Pt5Ni3 (R-3m)

This crystal was modelled from Pt5Pd3 (R-3m) by replacing Pd by Ni.

How was it computed?
VASP relaxed the cell in PBEsol, with PBE PAW potentials (Ni, Pt), a 450 eV cutoff, Gaussian smearing of 0.1 eV. A copy was also relaxed with the machine-learned potential SevenNet-0, r2SCAN (VASP) and BEEF-vdW (VASP).

Computing times, on virtual CPUs of a shared Intel Xeon server
Method | k-points | One run
PBEsol (VASP) | 8×8×8 | not given
BEEF-vdW (VASP) | 8×8×8 | not given
r2SCAN (VASP) | 8×8×8 | not given
SevenNet-0 | n/a | under 1 s on 1 CPU
PBEsol+DMFT (w2dynamics) | 8×8×8 | 10 min on 8 CPUs
One run is the wall time to compute the 8-atom cell from scratch, at fixed geometry with those k-points, plus any analysis of its bands, orbitals and charges, which differs between methods. DMFT's k-points and times are for primitive cells, which can have fewer atoms, and one run covers its bands and all the iterations of its loop.

In a related crystal, the density of states at E_F still moved on a denser k-mesh. BEEF-vdW is a GGA with nonlocal correlation for dispersion forces, fitted with surface chemistry in mind. The density of states is a broadened average over interpolated bands, and can be 20% or more from the value at the Fermi level itself. The spins were started parallel, and another order may lie lower.

Where are the atoms?
The crystal is trigonal, R-3m (No. 166, hexagonal axes), with a = 5.385 Å, c = 12.955 Å. Its sites are Ni 9d (0, 1/2, 1/2); Pt 3a (0, 0, 0), 3b (0, 0, 1/2), 9e (0, 1/2, 0).

What does the calculation predict?
Property | PBEsol | SevenNet-0 | r2SCAN | BEEF-vdW
Formation energy (eV/atom) | −0.049 | −0.014 | −0.110 | −0.052
Spin moment per atom (μB) | 0.44 | n/a | 0.48 | 0.47
Volume per atom (Å³) | 13.55 | 14.03 | 13.96 | 14.39
Bulk modulus (GPa) | n/a | 248 | n/a | n/a
Density of states at E_F (states/eV per atom) | 1.48 | n/a | 0.74 | 1.48

It has no band gap in PBEsol, and the states at the Fermi level are mainly Ni d and Pt d. Dynamical mean-field theory (PBEsol+DMFT in w2dynamics; U = 8.5 eV and J = 0.93 eV on Ni d) describes the paramagnet at 600 K. Such results depend on U and J. The paramagnet is a Fermi liquid. It has a mass enhancement of 2.0 and no large unscreened d moment.

What is known of its stability?
At 0 K, SevenNet-0 finds no imaginary vibration in a supercell of 64 atoms.